Trigonal Co5Os from first principles

This crystal was built from Os (P63/mmc) by replacing 83.3% of the Os by Co in an ordered pattern.

VASP relaxed the cell in PBEsol, with PBE PAW potentials (Co, Os), a 450 eV cutoff, Gaussian smearing of 0.1 eV. A copy was also relaxed with the machine-learned potential PET-OMat-S.

Computing times, on virtual CPUs of a shared server
Method | k-points | One run
PBEsol (VASP) | 9×9×9 | 2.9 min on 4 CPUs
PET-OMat-S | n/a | under 1 s on 1 CPU
One run is the wall time to compute the 6-atom cell from scratch, at fixed geometry with those k-points, plus any analysis of its bands, orbitals and charges, which differs between methods.

The plasma energy is the unscreened one, from the bands' slopes on the Fermi surface, which was sampled on a fine grid of its own, and not on the k-mesh. It is not the plasmon's energy, which is shifted by transitions between bands. Among metals that have been measured, Drude fits to optical data mostly come within 10% of such values for simple and noble metals. They are up to about 40% lower for transition metals and their compounds, and lower still for strongly correlated ones. The mean over directions is a root mean square. Spin-orbit coupling can matter with Os: in tests on metals with 5d elements, it lowered the plasma energy by 5% typically and 17% at most. The spins were started parallel, and another order may lie lower.

The crystal is trigonal (R32). Its primitive cell in POSCAR format:
Co5Os
1.0
-3.7381 2.1582 0
-3.7381 -2.1582 0
2.4921 0 3.998
Co Os
5 1
Direct
0.4112 0.75 0.25
0.7554 0.0779 0.25
0.0833 0.4221 0.25
0.2502 0.9169 0.7507
0.9164 0.5831 0.7493
0.5833 0.25 0.75

Property | PBEsol | PET-OMat-S
Formation energy (eV/atom) | 0.061 | 0.084
Spin moment per atom (μB) | 0.83 | n/a
Volume per atom (Å³) | 10.75 | 11.15
Drude plasma energy (mean over directions), in eV | 4.31 | n/a

It has no band gap in PBEsol, and the states at the Fermi level are mainly Co d.

At 0 K, PET-OMat-S finds no imaginary vibration in a supercell of 48 atoms. In PBEsol it is unstable against its elements.